Relaxed structures: InGaAs2

One point defect at a time was put into InGaAs2: As-on-Ga antisite; As-on-In antisite; In interstitial. The perfect cell has 28 atoms. Its lattice was held, and the atoms relaxed.

A neutral As-on-Ga antisite in InGaAs2 (R3m), 28-atom cell, relaxed in PBEsol (GPAW):
{"group": "R3", "cell": {"a": 11.007, "c": 20.436}, "sites": [["As", "3a", 0, 0, 0.0681], ["As", "3a", 0, 0, 0.1909], ["As", "3a", 0, 0, 0.7007], ["As", "9b", 0.0421, 0.2353, 0.3662], ["As", "9b", 0.047, 0.2357, 0.8592], ["As", "9b", 0.1308, 0.7192, 0.7019], ["As", "9b", 0.143, 0.7129, 0.1911], ["Ga", "9b", 0.0413, 0.2326, 0.7388], ["Ga", "9b", 0.142, 0.7075, 0.071], ["In", "3a", 0, 0, 0.5726], ["In", "9b", 0.0482, 0.2408, 0.2373], ["In", "9b", 0.1415, 0.7149, 0.5737]]}

A neutral As-on-In antisite in InGaAs2 (R3m), 28-atom cell, relaxed in PBEsol (GPAW):
{"group": "R3", "cell": {"a": 11.007, "c": 20.436}, "sites": [["As", "3a", 0, 0, 0.1338], ["As", "3a", 0, 0, 0.6206], ["As", "3a", 0, 0, 0.9991], ["As", "9b", 0.0496, 0.2408, 0.796], ["As", "9b", 0.0541, 0.2422, 0.2882], ["As", "9b", 0.1432, 0.7154, 0.1297], ["As", "9b", 0.1478, 0.7112, 0.6178], ["Ga", "3a", 0, 0, 0.4996], ["Ga", "9b", 0.0483, 0.2367, 0.1683], ["Ga", "9b", 0.1444, 0.715, 0.4972], ["In", "9b", 0.052, 0.2414, 0.6676], ["In", "9b", 0.1465, 0.7213, 0.001]]}

A neutral In interstitial in InGaAs2 (R3m), 28-atom cell, relaxed in PBEsol (GPAW):
29
Lattice="6.2405 -1.201 -6.8121 -2.0802 6.0049 -6.8121 4.1603 4.8039 6.8121" pbc="T T T"
As 1.785 5.924 -9.388
As 4.961 5.246 -8.811
In 4.292 2.5 -6.751
In 2.234 6.068 -6.79
In 6.318 6.057 -6.741
As 6.34 8.472 -5.852
As 6.384 1.206 -5.746
As 0.103 4.944 -5.728
As 4.24 4.863 -5.676
In 0.225 7.372 -3.962
Ga 2.445 8.603 -3.575
Ga 8.241 4.671 -3.5
Ga 1.949 1.249 -3.383
Ga 6.282 8.362 -3.391
Ga 5.866 1.152 -3.279
Ga -0.165 4.513 -3.268
Ga 4.083 4.817 -3.27
As 6.185 3.555 -2.726
As 2.031 3.598 -2.569
As 8.187 6.955 -2.567
As 4.235 7.218 -2.605
In 6.499 3.779 -0.168
In 0.094 0.035 -0.015
In 2.221 3.645 0.031
In 4.317 7.341 0.012
As 4.463 2.556 0.765
As 2.217 6.08 0.892
As 6.357 6.088 0.987
As 4.1 4.847 4.172
